Relaxed structures: Ga3B3N5P

In Ga3B3N5P, every P atom was replaced by As or Sb. Each began in the structure of Ga3B3N5P, and the atoms and the lattice relaxed within its symmetry.

Ga3B3N5P (P3m1), unstable to distortion according to a learned potential, relaxed in PBE+D3(BJ) (VASP):
{"group": "P3m1", "cell": {"a": 2.777, "c": 17.368}, "sites": [["B", "1a", 0, 0, 0.0219], ["B", "1a", 0, 0, 0.2625], ["B", "1c", "2/3", "1/3", 0.142], ["Ga", "1a", 0, 0, 0.7211], ["Ga", "1c", "2/3", "1/3", 0.4066], ["Ga", "1c", "2/3", "1/3", 0.883], ["N", "1a", 0, 0, 0.1723], ["N", "1a", 0, 0, 0.9349], ["N", "1c", "2/3", "1/3", 0.0525], ["N", "1c", "2/3", "1/3", 0.2909], ["N", "1c", "2/3", "1/3", 0.7754], ["P", "1a", 0, 0, 0.5869]]}

Ga3B3N5As (P3m1), unstable to distortion according to a learned potential, relaxed in PBE+D3(BJ) (VASP):
{"group": "P3m1", "cell": {"a": 2.801, "c": 17.575}, "sites": [["As", "1a", 0, 0, 0.5874], ["B", "1a", 0, 0, 0.0221], ["B", "1a", 0, 0, 0.2595], ["B", "1c", "2/3", "1/3", 0.1406], ["Ga", "1a", 0, 0, 0.727], ["Ga", "1c", "2/3", "1/3", 0.4019], ["Ga", "1c", "2/3", "1/3", 0.8859], ["N", "1a", 0, 0, 0.1706], ["N", "1a", 0, 0, 0.9361], ["N", "1c", "2/3", "1/3", 0.0523], ["N", "1c", "2/3", "1/3", 0.2877], ["N", "1c", "2/3", "1/3", 0.7791]]}

Ga3B3N5Sb (P3m1), unstable to distortion according to a learned potential, relaxed in PBE+D3(BJ) (VASP):
{"group": "P3m1", "cell": {"a": 2.861, "c": 17.785}, "sites": [["B", "1a", 0, 0, 0.0221], ["B", "1a", 0, 0, 0.2562], ["B", "1c", "2/3", "1/3", 0.1389], ["Ga", "1a", 0, 0, 0.7351], ["Ga", "1c", "2/3", "1/3", 0.3968], ["Ga", "1c", "2/3", "1/3", 0.8904], ["N", "1a", 0, 0, 0.1687], ["N", "1a", 0, 0, 0.9371], ["N", "1c", "2/3", "1/3", 0.0521], ["N", "1c", "2/3", "1/3", 0.2841], ["N", "1c", "2/3", "1/3", 0.7835], ["Sb", "1a", 0, 0, 0.5847]]}
